Ba2ZrSnSe6 (P4/mmm)

Ba2ZrSnSe6 was modelled from Ba2ZrSnO6 (P4/mmm; itself made from BaZrO3 by substitution) by replacing O by Se.

Structure relaxed by PBEsol in the program GPAW. Relaxed separately: the machine-learned potential MACE-MPA-0.

Computing times, on virtual CPUs of a shared server
Method | k-points | One run
PBEsol (GPAW) | 6×6×3 | 2.5 min on 4 CPUs
SCAN (VASP) | 6×6×3 | not given
MACE-MPA-0 | n/a | under 1 s on 1 CPU
One run is the wall time to compute the 10-atom cell from scratch, at fixed geometry with those k-points, plus any analysis of its bands, orbitals and charges, which differs between methods.

A machine-learned potential finds that this structure, once disturbed, distorts and gains at least 84 meV per atom. The density of states is a broadened average over interpolated bands, and can be 20% or more from the value at the Fermi level itself.

The crystal is tetragonal (P4/mmm). Its primitive cell in extended XYZ format, in Å:
10
Lattice="5.2268 0 0 0 5.2268 0 0 0 10.5371" pbc="T T T"
Se 2.613 0 0
Se 2.613 2.613 7.864
Se 0 2.613 0
Se 2.613 0 5.269
Se 2.613 2.613 2.673
Se 0 2.613 5.269
Zr 2.613 2.613 5.269
Sn 2.613 2.613 0
Ba 0 0 7.938
Ba 0 0 2.599

Method | Formation energy (eV/atom) | Volume per atom (Å³) | Bulk modulus (GPa) | Density of states at E_F (states/eV per atom)
PBEsol | −1.219 | 28.79 | n/a | 0.40
MACE-MPA-0 | −1.213 | 30.40 | 40 | n/a

It has no band gap in PBEsol, and the states at the Fermi level are mainly Se p.

At 0 K, MACE-MPA-0 finds it unstable, with imaginary vibration at the zone centre (down to 68i cm⁻¹).